Sr2ZnO2Cl2 (C2/m)

Sr2ZnO2Cl2 was modelled from Sr2ZnO2I2 (C2/m; itself a constructed crystal) by replacing I by Cl.

How was it computed?
We optimised the atoms and lattice with plane-wave r2SCAN in our DFT code, keeping the symmetry. We then ran the hybrid HSE06 (our DFT code) on the result. For comparison we relaxed it with PBEsol (our DFT code).

Computing times, on virtual CPUs of a shared AMD EPYC server
Method | k-points | One run
r2SCAN (our DFT code) | 7×7×4 | 60 s on 1 CPU
PBEsol (our DFT code) | 7×7×4 | 36 s on 1 CPU
r2SCAN+D3(BJ)-ATM (our DFT code) | 7×7×4 | 29 s on 1 CPU
DD-r2SCANH (VASP) | 4×4×2 | not given
HSE06 (our DFT code) | 4×4×2 | 43 s on 1 CPU
HSE06+BSE (VASP) | 6×6×3 | not given
One run is the wall time to compute the 7-atom cell from scratch, at fixed geometry with those k-points, plus any analysis of its bands, orbitals and charges, which differs between methods. One run of DD-r2SCANH (VASP) leaves out the run for its permittivity. The time of a method with +BSE in its name includes its semilocal bands and screening, but not the run whose gap it borrows.

Where are the atoms?
The crystal is monoclinic (C2/m). Its primitive cell in fractional coordinates:
a, b, c = 6.016, 6.016, 7.486 Å; α, β, γ = 119.6°, 119.6°, 38.06°
O 0.1744 0.1744 0.0647
O 0.8256 0.8256 0.9353
Zn 0 0 0
Sr 0.1945 0.1945 0.7534
Sr 0.8055 0.8055 0.2466
Cl 0.4256 0.4256 0.6407
Cl 0.5744 0.5744 0.3593

What does the calculation predict?
Property | r2SCAN | HSE06 | PBEsol
Band gap (eV) | 4.45 | 5.41 | 3.84
Formation energy (eV/atom) | −2.550 | n/a | −2.339
Volume per atom (Å³) | 20.34 | n/a | 19.79
Mean static permittivity | 11.0 | n/a | 12.2
Bulk modulus (GPa) | n/a | n/a | 48
Harmonic-mean electron mass (m_e) | 0.440 | n/a | 0.414

In r2SCAN the gap is indirect; the valence edge is mainly O p. HLE16 in the program VASP disagrees on the harmonic-mean electron mass, giving 0.586 m_e. The hybrid DD-r2SCANH in the program VASP disagrees on the band gap, giving 7.02 eV. Excitons were added by the Bethe-Salpeter equation (HSE06+BSE, in VASP), on PBEsol bands moved rigidly to the gap of HSE06. In tests, such excitons' binding energies lay up to 35% above those of published calculations. The ions are held still. In a polar crystal their screening weakens the real binding, at times severalfold if it is well under 1 eV. The equation's k-mesh and limited bands can put its refractive index 5% off, or 10% near the absorption edge. HSE06's gap is often 1 to 3 eV too narrow in a wide-gap crystal, and about 1 eV in a thin film, which puts the excitons too low by as much, and an index up to 15% too high. In HSE06+BSE, the lowest direct exciton's binding energy is 0.88 eV and the mean refractive index at 589 nm is 1.97. The binding energy counts from the smallest direct gap, and that exciton is dark or weak.

What has been measured?
A sample of this composition has been made, with a cell that fits I4/mmm (Su, 2017).

What is known of its stability?
At 0 K, r2SCAN finds no imaginary vibration at the zone centre, though the machine-learned potential MACE-MPA-0 finds almost no stiffness against one strain.